Trigonal Pb3Be2S5 from first principles

Pb3Be2S5 was derived from Pb3Cd2S5 (R-3m; itself made from PbS by substitution) by replacing Cd by Be.

Structure relaxed by r2SCAN in our DFT code. Relaxed separately: PBEsol (our DFT code) and the machine-learned potential PET-OMAD-S.

Computing times, on virtual CPUs of a shared AMD EPYC server
Method | k-points | One run
r2SCAN (our DFT code) | 10×10×10 | 1.9 min on 1 CPU
r2SCAN (VASP) | 10×10×10 | not given
PBEsol (our DFT code) | 10×10×10 | 76 s on 1 CPU
rMS-RPBEl (VASP) | 10×10×10 | not given
rSCAN (VASP) | 10×10×10 | not given
HSE06 (our DFT code) | 10×10×10 | 61 s on 16 CPUs
PET-OMAD-S | n/a | under 1 s on 1 CPU
One run is the wall time to compute the 10-atom cell from scratch, at fixed geometry with those k-points, plus any analysis of its bands, orbitals and charges, which differs between methods.

A machine-learned potential finds that this structure, once disturbed, distorts and gains at least 220 meV per atom. The formation energy's elemental references include the S8 molecule. The density of states is a broadened average over interpolated bands, and can be 20% or more from the value at the Fermi level itself.

Trigonal, R-3m (No. 166, hexagonal axes), with a = 3.761 Å, c = 49.765 Å
S 6c (0, 0, 0.2934), 6c (0, 0, 0.0879), 3b (0, 0, 1/2)
Be 6c (0, 0, 0.3974)
Pb 3a (0, 0, 0), 6c (0, 0, 0.2052)

At 0 K, PBEsol finds it unstable, with imaginary vibration at the zone centre (down to 140i cm⁻¹).

Property | Method and value
Formation energy (eV/atom) | r2SCAN gives −0.478, PBEsol gives −0.422, PET-OMAD-S gives −0.442
Volume per atom (Å³) | r2SCAN gives 20.32, PBEsol gives 19.48, PET-OMAD-S gives 19.44
Density of states at E_F (states/eV per atom) | r2SCAN gives 0.07, PBEsol gives 0.14
Highest phonon at Γ (cm⁻¹) | PBEsol gives 360, PET-OMAD-S gives 393

It has no band gap in r2SCAN, and the states at the Fermi level are mainly Pb p and S p. It has none in HSE06 either.